Relaxed structures: Sb6TeO12

In Sb6TeO12, a fraction x of the Sb atoms was replaced by Lu. Every composition used one cell of 19 atoms with 6 of these sites, and the atoms and the lattice relaxed.

Sb6TeO12 (R-3), relaxed in HSE06+D3 (VASP):
{"group": "R-3", "cell": {"a": 10.982, "c": 9.096}, "sites": [["O", "18f", 0.0361, 0.1735, 0.3774], ["O", "18f", 0.0397, 0.1607, 0.8828], ["Sb", "18f", 0.0436, 0.2084, 0.6706], ["Te", "3a", 0, 0, 0]]}

Sb6TeO12 (R-3), relaxed in rev-vdW-DF2 (VASP):
{"group": "R-3", "cell": {"a": 10.673, "c": 9.151}, "sites": [["O", "18f", 0.0377, 0.1834, 0.3805], ["O", "18f", 0.0453, 0.1709, 0.8819], ["Sb", "18f", 0.0457, 0.2198, 0.665], ["Te", "3a", 0, 0, 0]]}

Sb6TeO12 (R-3), relaxed in r2SCAN+D3(BJ) (VASP):
{"group": "R-3", "cell": {"a": 10.781, "c": 9.062}, "sites": [["O", "18f", 0.0374, 0.1773, 0.3788], ["O", "18f", 0.0435, 0.1653, 0.8819], ["Sb", "18f", 0.0454, 0.2142, 0.6679], ["Te", "3a", 0, 0, 0]]}

LuSb5TeO12 (P1), relaxed in rev-vdW-DF2 (VASP):
19
Lattice="5.4452 2.6562 3.1838 -5.3478 2.8921 2.7689 0.2535 -5.7054 3.1382" pbc="T T T"
O -1.56 0.402 1.126
Sb 0.877 -2.033 3.127
Sb -2.039 0.387 3.112
Sb 1.611 1.574 3.102
Te 5.419 2.632 3.177
O 2.175 -0.357 3.323
O -1.111 -1.385 3.477
O -0.346 1.473 3.686
O -5.019 1.233 3.825
O 1.402 -4.639 4.244
O -1.015 4.167 4.929
O 5.219 -1.585 5.208
O 0.698 -1.495 5.443
O 1.586 1.369 5.569
O -1.749 0.224 5.78
Lu -0.517 2.016 5.936
Sb -1.285 -1.675 5.981
Sb 2.382 -0.456 5.992
O 1.876 -0.61 7.967

LuSb5TeO12 (P1), relaxed in r2SCAN+D3(BJ) (VASP):
19
Lattice="5.5325 2.6117 3.1873 -5.4243 2.9211 2.6915 0.3219 -5.6831 3.0926" pbc="T T T"
O -1.521 0.371 1.128
Sb 1.616 1.547 3.019
Sb 0.868 -1.992 3.062
Sb -1.974 0.411 3.074
O 2.099 -0.361 3.256
O -1.048 -1.325 3.435
O -0.303 1.475 3.617
O -5.079 1.28 3.74
O 1.455 -4.664 4.186
O -0.987 4.156 4.879
O 5.371 -1.655 5.184
O 0.725 -1.457 5.397
O 1.651 1.336 5.491
O -1.664 0.248 5.725
Sb -1.219 -1.622 5.925
Sb 2.397 -0.466 5.909
Lu -0.413 2.007 5.87
Te 0.083 5.499 5.872
O 1.923 -0.609 7.852

Lu3Sb3TeO12 (P1), relaxed in rev-vdW-DF2 (VASP):
19
Lattice="4.7883 2.9746 3.0758 -4.8315 3.0597 3.0633 0.0523 -5.9232 2.9565" pbc="T T T"
O 0.377 -1.439 1.173
Te 0.033 -5.875 2.972
Lu 1.486 1.878 3.15
Sb 0.796 -2.011 3.23
Sb -2.124 0.401 3.267
O -0.777 1.942 3.405
O -1.198 -1.541 3.614
O 1.8 -0.304 3.603
O 1.244 -4.74 4.005
O 3.099 3.414 4.136
O -3.208 -3.058 4.924
O 4.178 -1.327 4.988
O -1.251 4.941 5.093
O 1.182 1.468 5.392
O -1.554 0.342 5.486
O 0.779 -1.974 5.556
Lu 2.217 -0.404 5.886
Sb -0.667 2.124 5.902
Lu -1.446 -1.82 5.971

Lu3Sb3TeO12 (P1), relaxed in r2SCAN+D3(BJ) (VASP):
19
Lattice="4.7156 2.9975 3.0697 -4.8094 3.1511 3.0715 0.0899 -5.9058 2.8301" pbc="T T T"
O 0.317 -1.394 1.19
Te 0.074 -5.85 2.849
Lu 1.451 1.91 3.114
Sb 0.777 -1.927 3.157
Sb -2.118 0.463 3.215
O -0.801 1.953 3.288
O 1.812 -0.289 3.535
O -1.169 -1.389 3.559
O 1.263 -4.751 3.872
O 3.061 3.475 4.121
O -3.172 -2.972 4.839
O 4.177 -1.31 4.848
O -1.285 5.11 5.113
O 1.124 1.439 5.315
O -1.58 0.462 5.405
O 0.772 -1.894 5.526
Lu 2.224 -0.368 5.822
Sb -0.647 2.179 5.833
Lu -1.42 -1.718 5.902

Lu5SbTeO12 (P1), relaxed in rev-vdW-DF2 (VASP):
19
Lattice="4.8273 2.7248 3.0454 -4.9298 2.8658 3.0824 0.0707 -5.5948 3.0681" pbc="T T T"
Lu 0.872 -2.157 3.259
Lu 1.397 1.728 3.296
Sb -2.202 0.287 3.359
O 2.049 -0.312 3.64
O -1.19 -1.532 3.665
O -0.792 1.852 3.704
O 3.126 3.107 3.985
O 1.143 -4.345 4.141
O -4.565 1.33 4.165
O -1.148 4.345 5.029
O -3.234 -2.913 5.065
O 4.368 -1.205 5.099
O 0.777 -1.924 5.497
O -2.03 0.261 5.548
O 1.142 1.428 5.523
Lu -1.402 -1.791 5.937
Lu 2.244 -0.418 5.902
Lu -0.837 2.191 5.97
Te 4.895 -2.839 6.094

Lu5SbTeO12 (P1), relaxed in r2SCAN+D3(BJ) (VASP):
19
Lattice="4.8019 2.6945 3.028 -4.9209 2.8641 3.0649 0.0872 -5.5624 3.0505" pbc="T T T"
Lu 0.871 -2.146 3.23
Lu 1.405 1.709 3.274
Sb -2.18 0.29 3.364
O -1.183 -1.49 3.641
O 2.061 -0.326 3.615
O -0.796 1.819 3.676
O 3.123 3.089 3.95
O 1.144 -4.333 4.114
O -4.591 1.368 4.149
O -3.243 -2.871 5.039
O -1.148 4.343 4.999
O 4.369 -1.22 5.076
O 0.771 -1.925 5.464
O -2.03 0.261 5.501
O 1.127 1.387 5.481
Lu -1.398 -1.785 5.912
Lu 2.235 -0.429 5.876
Lu -0.817 2.189 5.949
Te 4.882 -2.83 6.062

Lu6TeO12 (R-3), relaxed in HSE06+D3 (VASP):
{"group": "R-3", "cell": {"a": 9.631, "c": 9.153}, "sites": [["Lu", "18f", 0.0402, 0.2529, 0.643], ["O", "18f", 0.0308, 0.2226, 0.3998], ["O", "18f", 0.0384, 0.1854, 0.8879], ["Te", "3a", 0, 0, 0]]}

Lu6TeO12 (R-3), relaxed in rev-vdW-DF2 (VASP):
{"group": "R-3", "cell": {"a": 9.655, "c": 9.164}, "sites": [["Lu", "18f", 0.0398, 0.2529, 0.6423], ["O", "18f", 0.0307, 0.2218, 0.399], ["O", "18f", 0.0395, 0.1892, 0.8867], ["Te", "3a", 0, 0, 0]]}

Lu6TeO12 (R-3), relaxed in r2SCAN+D3(BJ) (VASP):
{"group": "R-3", "cell": {"a": 9.613, "c": 9.12}, "sites": [["Lu", "18f", 0.0407, 0.2534, 0.6427], ["O", "18f", 0.0311, 0.2223, 0.3992], ["O", "18f", 0.0398, 0.1871, 0.8872], ["Te", "3a", 0, 0, 0]]}
